Relaxed structures: Sb2FeGaO6

Biaxial strain was applied to Sb2FeGaO6 in the (0001) plane. Positive strain is tensile. The atoms and the rest of the lattice relaxed, so that the only stress is the imposed one.

Sb2FeGaO6 (R3), -1% biaxial strain in the (0001) plane, spin-polarized, relaxed in PBEsol (VASP):
{"group": "R3", "cell": {"a": 5.499, "c": 14.02}, "sites": [["Fe", "3a", 0, 0, 0.2248], ["Ga", "3a", 0, 0, 0.7214], ["O", "9b", 0.1175, 0.7628, 0.7803], ["O", "9b", 0.1225, 0.3596, 0.2813], ["Sb", "3a", 0, 0, 0.0125], ["Sb", "3a", 0, 0, 0.5103]]}

Sb2FeGaO6 (R3), -2% biaxial strain in the (0001) plane, spin-polarized, relaxed in PBEsol (VASP):
{"group": "R3", "cell": {"a": 5.444, "c": 14.079}, "sites": [["Fe", "3a", 0, 0, 0.776], ["Ga", "3a", 0, 0, 0.2794], ["O", "9b", 0.021, 0.5738, 0.5527], ["O", "9b", 0.0257, 0.452, 0.0514], ["Sb", "3a", 0, 0, 0.4903], ["Sb", "3a", 0, 0, 0.9881]]}

Sb2FeGaO6 (R3), -3% biaxial strain in the (0001) plane, spin-polarized, relaxed in PBEsol (VASP):
{"group": "R3", "cell": {"a": 5.388, "c": 14.16}, "sites": [["Fe", "3a", 0, 0, 0.777], ["Ga", "3a", 0, 0, 0.2802], ["O", "9b", 0.0204, 0.576, 0.5523], ["O", "9b", 0.025, 0.4487, 0.0509], ["Sb", "3a", 0, 0, 0.4908], ["Sb", "3a", 0, 0, 0.9885]]}

Sb2FeGaO6 (R3), -3% biaxial strain in the (0001) plane, other dimensions held, spin-polarized, relaxed in PBEsol (VASP):
{"group": "R3", "cell": {"a": 5.388, "c": 13.976}, "sites": [["Fe", "3a", 0, 0, 0.7764], ["Ga", "3a", 0, 0, 0.2797], ["O", "9b", 0.021, 0.5786, 0.5518], ["O", "9b", 0.0258, 0.4465, 0.0506], ["Sb", "3a", 0, 0, 0.4925], ["Sb", "3a", 0, 0, 0.9904]]}
